Crystal record: HgInF5 (Cmcm)

HgInF5 was modelled from ZnInF5 (C2/c) by replacing Zn by Hg.

We optimised the atoms and lattice with plane-wave HSE06 in our DFT code, keeping the symmetry. We then ran r2SCAN+rVV10 (VASP) on the result. For comparison we relaxed it with r2SCAN (our DFT code) and the machine-learned potential PET-MAD-S 1.6.

Computing times, on virtual CPUs of a shared AMD EPYC server
Method | k-points | One run
HSE06 (our DFT code) | 5×5×4 | 54 s on 4 CPUs
r2SCAN (our DFT code) | 5×5×4 | 60 s on 1 CPU
r2SCAN+rVV10 (VASP) | 5×5×4 | not given
MGGAC (VASP) | 5×5×4 | not given
DD-RSH-CAM (our DFT code) | 3×3×2 | 91 s on 1 CPU
PET-MAD-S 1.6 | n/a | under 1 s on 1 CPU
One run is the wall time to compute the 14-atom cell from scratch, at fixed geometry with those k-points, plus any analysis of its bands, orbitals and charges, which differs between methods. One run of DD-RSH-CAM (our DFT code) leaves out the run for its permittivity.

An atom moved by 0.9 Å as the cell relaxed, so its bonds may not be those that it was built with. The cell's proportions changed by 75% as it relaxed. A machine-learned potential finds that this structure, once disturbed, distorts and gains at least 7 meV per atom. Spin-orbit coupling is left out of the properties listed below, though the crystal holds Hg.

Orthorhombic, Cmcm (No. 63), with a = 7.331 Å, b = 8.352 Å, c = 6.761 Å
F 4c (0, 0.178, 1/4), 8f (0, 0.641, 0.052), 8g (0.285, 0.427, 1/4)
Hg 4a (0, 0, 0)
In 4c (0, 0.441, 1/4)

In has 7 F at 2.09 to 2.20 Å; Hg has 6 F at 2.25 to 2.39 Å.

Property | HSE06 | r2SCAN | PET-MAD-S 1.6 | r2SCAN+rVV10
Band gap (eV) | 3.86 | 2.49 | n/a | 2.41
Formation energy (eV/atom) | −2.108 | −2.249 | −2.271 | n/a
Volume per atom (Å³) | 14.78 | 14.43 | 14.46 | n/a
Harmonic-mean electron mass (m_e) | n/a | 0.435 | n/a | n/a

In HSE06 the gap is nearly direct. The hybrid DD-RSH-CAM in our DFT code disagrees on the band gap, giving 7.13 eV.

At 0 K, HSE06 finds it unstable, with imaginary vibration at the zone centre (down to 34i cm⁻¹).